Relaxed structures: Pb2WMoO8

Biaxial strain was applied to Pb2WMoO8 in the (100) plane. Positive strain is tensile. The atoms and the rest of the lattice relaxed, so that the only stress is the imposed one.

Pb2WMoO8 (I-4), -1.5% biaxial strain in the (100) plane, relaxed in PBE (VASP):
{"group": "C2", "cell": {"a": 7.788, "b": 12.084, "c": 5.444, "beta": 133.78}, "sites": [["Mo", "2b", 0, 0.2494, 0.5], ["O", "4c", 0.1381, 0.9175, 0.9004], ["O", "4c", 0.1381, 0.3321, 0.404], ["O", "4c", 0.2276, 0.1686, 0.8675], ["O", "4c", 0.2318, 0.082, 0.3716], ["Pb", "2a", 0, 0.4987, 0], ["Pb", "2b", 0, 0.7507, 0.5], ["W", "2a", 0, 0.0008, 0]]}

Pb2WMoO8 (I-4), +1.5% biaxial strain in the (100) plane, relaxed in PBE (VASP):
{"group": "C2", "cell": {"a": 7.776, "b": 12.452, "c": 5.436, "beta": 133.82}, "sites": [["Mo", "2b", 0, 0.7494, 0.5], ["O", "4c", 0.1359, 0.081, 0.8956], ["O", "4c", 0.1361, 0.6693, 0.3991], ["O", "4c", 0.2293, 0.8283, 0.8656], ["O", "4c", 0.2333, 0.9208, 0.3696], ["Pb", "2a", 0, 0.5026, 0], ["Pb", "2b", 0, 0.2488, 0.5], ["W", "2a", 0, 0.0003, 0]]}

Pb2WMoO8 (I-4), +3% biaxial strain in the (100) plane, relaxed in PBE (VASP):
{"group": "C2", "cell": {"a": 7.747, "b": 12.636, "c": 5.354, "beta": 132.71}, "sites": [["Mo", "2b", 0, 0.7473, 0.5], ["O", "4c", 0.1361, 0.082, 0.8912], ["O", "4c", 0.1365, 0.668, 0.3946], ["O", "4c", 0.2253, 0.8247, 0.8606], ["O", "4c", 0.2295, 0.9239, 0.3645], ["Pb", "2a", 0, 0.5067, 0], ["Pb", "2b", 0, 0.2465, 0.5], ["W", "2a", 0, 0.0022, 0]]}

Pb2WMoO8 (I-4), +3% biaxial strain in the (100) plane, other dimensions held, relaxed in PBE (VASP):
{"group": "C2", "cell": {"a": 7.935, "b": 12.636, "c": 5.527, "beta": 134.15}, "sites": [["Mo", "2b", 0, 0.7457, 0.5], ["O", "4c", 0.1323, 0.0814, 0.8928], ["O", "4c", 0.1329, 0.6677, 0.3954], ["O", "4c", 0.2259, 0.8239, 0.8577], ["O", "4c", 0.2305, 0.9233, 0.3613], ["Pb", "2a", 0, 0.51, 0], ["Pb", "2b", 0, 0.2491, 0.5], ["W", "2a", 0, 0.0026, 0]]}
